Crystal record: HgZn4S3Se2 (Imm2)

The starting structure is that of ZnS (F-43m), with 1/5 of the Zn replaced by Hg and 2/5 of the S replaced by Se in one ordered arrangement.

How was it computed?
Our DFT code relaxed the cell in HSE06, with our DFT code's soft PAW datasets, plane waves to 420 eV, Gaussian smearing of 0.02 eV. A copy was also relaxed with r2SCAN (our DFT code) and the machine-learned potential PET-MAD-S 1.6+D3(BJ).

Computing times, on virtual CPUs of a shared AMD EPYC server
Method | k-points | One run
HSE06 (our DFT code) | 6×6×6 | 1.7 min on 8 CPUs
HSE06 (VASP) | 4×4×4 | not given
r2SCAN (our DFT code) | 6×6×6 | 89 s on 2 CPUs
MS0 (VASP) | 6×6×6 | not given
HISS (our DFT code) | 4×4×4 | 2.3 min on 2 CPUs
PET-MAD-S 1.6+D3(BJ) | n/a | under 1 s on 1 CPU
One run is the wall time to compute the 10-atom cell from scratch, at fixed geometry with those k-points, plus any analysis of its bands, orbitals and charges, which differs between methods. Semilocal runs correct the energies, forces and stresses of HSE06 (VASP) and HISS (our DFT code) for a coarse k-mesh, and a single run's time leaves them out.

Spin-orbit coupling is left out of the properties listed below, though the crystal holds Hg. The formation energy's elemental references include the S8 molecule.

Where are the atoms?
Orthorhombic, Imm2 (No. 44), with a = 3.976 Å, b = 3.976 Å, c = 28.270 Å
S 2b (1/2, 0, 0.1542), 2b (0, 1/2, 0.4502), 2b (0, 1/2, 0.0416)
Zn 2a (0, 0, 0.9962), 2a (0, 0, 0.1997), 2a (0, 0, 0.8020), 2a (0, 0, 0.4042)
Se 2b (0, 1/2, 0.2509), 2b (1/2, 0, 0.3531)
Hg 2a (0, 0, 0.5978)

What does the calculation predict?
Property | Method and value
Band gap (eV) | HSE06 gives 1.99, r2SCAN gives 1.42
Formation energy (eV/atom) | HSE06 gives −0.777, r2SCAN gives −0.771, PET-MAD-S 1.6+D3(BJ) gives −0.808
Volume per atom (Å³) | HSE06 gives 22.34, r2SCAN gives 22.01, PET-MAD-S 1.6+D3(BJ) gives 21.67
Bulk modulus (GPa) | PET-MAD-S 1.6+D3(BJ) gives 68

In HSE06 the gap is direct; the valence edge is mainly Se p and S p; the conduction edge is mainly Zn s, S s and Hg s. Local-orbital LDA in the program CP2K disagrees on the band gap, giving 0.89 eV.

What is known of its stability?
At 0 K, PBEsol in our DFT code finds no imaginary vibration at the zone centre.